Relaxed structures: MgHf3N4

In MgHf3N4, every Mg atom was replaced by Cu or Cd. Each began in the structure of MgHf3N4, and the atoms and the lattice relaxed within its symmetry.

MgHf3N4 (Pm-3m), relaxed in AM05 (Quantum ESPRESSO):
{"group": "Pm-3m", "cell": {"a": 4.463}, "sites": [["Hf", "3c", 0, 0.5, 0.5], ["Mg", "1a", 0, 0, 0], ["N", "1b", 0.5, 0.5, 0.5], ["N", "3d", 0, 0, 0.5]]}

MgHf3N4 (Pm-3m), relaxed in BEEF-vdW (VASP):
{"group": "Pm-3m", "cell": {"a": 4.503}, "sites": [["Hf", "3c", 0, 0.5, 0.5], ["Mg", "1a", 0, 0, 0], ["N", "1b", 0.5, 0.5, 0.5], ["N", "3d", 0, 0, 0.5]]}

CuHf3N4 (Pm-3m), relaxed in AM05 (Quantum ESPRESSO):
{"group": "Pm-3m", "cell": {"a": 4.447}, "sites": [["Cu", "1a", 0, 0, 0], ["Hf", "3c", 0, 0.5, 0.5], ["N", "1b", 0.5, 0.5, 0.5], ["N", "3d", 0, 0, 0.5]]}

CuHf3N4 (Pm-3m), relaxed in BEEF-vdW (VASP):
{"group": "Pm-3m", "cell": {"a": 4.496}, "sites": [["Cu", "1a", 0, 0, 0], ["Hf", "3c", 0, 0.5, 0.5], ["N", "1b", 0.5, 0.5, 0.5], ["N", "3d", 0, 0, 0.5]]}

CdHf3N4 (Pm-3m), relaxed in AM05 (Quantum ESPRESSO):
{"group": "Pm-3m", "cell": {"a": 4.545}, "sites": [["Cd", "1a", 0, 0, 0], ["Hf", "3c", 0, 0.5, 0.5], ["N", "1b", 0.5, 0.5, 0.5], ["N", "3d", 0, 0, 0.5]]}

CdHf3N4 (Pm-3m), relaxed in BEEF-vdW (VASP):
{"group": "Pm-3m", "cell": {"a": 4.597}, "sites": [["Cd", "1a", 0, 0, 0], ["Hf", "3c", 0, 0.5, 0.5], ["N", "1b", 0.5, 0.5, 0.5], ["N", "3d", 0, 0, 0.5]]}
